Computed properties of PbLaBiZrO6 (R3)

PbLaBiZrO6 was derived from SrBi2ZrO6 (R3) by replacing 50% of the Bi by La in an ordered pattern, then replacing Sr by Pb.

We optimised the atoms and lattice with plane-wave HSE06 in VASP, keeping the symmetry. For comparison we relaxed it with r2SCAN (VASP) and the machine-learned potential SevenNet-0.

Computing times, on virtual CPUs of a shared Intel Xeon server
Method | k-points | One run
HSE06 (VASP) | 2×2×2 | 6.2 min on 2 CPUs
r2SCAN (VASP) | 5×5×5 | 3.1 min on 2 CPUs
mBJ (VASP) | 5×5×5 | 5.7 min on 1 CPU
r2SCANh (VASP) | 3×3×3 | 3 min on 12 CPUs
HSE06+BSE (VASP) | 5×5×5 | 17 min on 16 CPUs
SevenNet-0 | n/a | under 1 s on 1 CPU
One run is the wall time to compute the 10-atom cell from scratch, at fixed geometry with those k-points, plus any analysis of its bands, orbitals and charges, which differs between methods. Semilocal runs correct the energies, forces and stresses of HSE06 (VASP) for a coarse k-mesh, and a single run's time leaves them out. The time of a method with +BSE in its name includes its semilocal bands and screening, but not the run whose gap it borrows.

Spin-orbit coupling is left out of the properties listed below, though the crystal holds Bi and Pb. Optical values are for the mean permittivity over polarisations, from direct transitions, broadened by 0.1 eV or more, and lack excitons, local fields and phonons. They have a k-mesh of their own (8×8×8), which can leave them a few per cent off. For HSE06 they come from its own bands, often on a coarser mesh. The onset of absorption is not the band gap. In tests on known crystals, it was typically 23% too low in PBEsol and 8% too low in r2SCAN, but 9% too high with the hybrid HSE06. In tests on transparent crystals, the index at 589 nm was typically 11% too high in PBEsol and 6% too high in r2SCAN, and 3 or 4% off with the hybrid HSE06. The HSE06 k-mesh is coarse, which can put its gap about 0.1 eV off.

The crystal is trigonal (R3). Its primitive cell in fractional coordinates:
a, b, c = 6.094, 6.094, 6.094 Å; α, β, γ = 60.06°, 60.06°, 60.06°
O 0.6265 0.8078 0.2181
O 0.8078 0.2181 0.6265
O 0.2181 0.6265 0.8078
O 0.4086 0.1206 0.6253
O 0.1206 0.6253 0.4086
O 0.6253 0.4086 0.1206
Pb 0.9995 0.9995 0.9995
Zr 0.4934 0.4934 0.4934
La 0.771 0.771 0.771
Bi 0.2813 0.2813 0.2813

Property | Method and value
Band gap (eV) | HSE06 gives 3.92, r2SCAN gives 3.07
Formation energy (eV/atom) | HSE06 gives −2.434, r2SCAN gives −2.596, SevenNet-0 gives −2.377
Volume per atom (Å³) | HSE06 gives 16.03, r2SCAN gives 15.92, SevenNet-0 gives 16.51
Onset of strong absorption (10 per μm), in eV | HSE06 gives 4.52, r2SCAN gives 3.78
Reflectance at 589 nm (%) | HSE06 gives 14.0, r2SCAN gives 17.3
Refractive index at 589 nm | HSE06 gives 2.20, r2SCAN gives 2.42

In HSE06 the gap is direct; the valence edge is mainly O p and Pb s. Excitons were added by the Bethe-Salpeter equation (HSE06+BSE, in VASP), on PBEsol bands moved rigidly to the gap of HSE06. The equation's k-mesh and limited bands can put its refractive index 5% off, or 10% near the absorption edge. HSE06's gap is often 1 to 3 eV too narrow in a wide-gap crystal, and about 1 eV in a thin film, which puts the excitons too low by as much, and an index up to 15% too high. In HSE06+BSE, the mean refractive index at 589 nm is 2.48.

At 0 K, SevenNet-0 finds no imaginary vibration in a supercell of 80 atoms.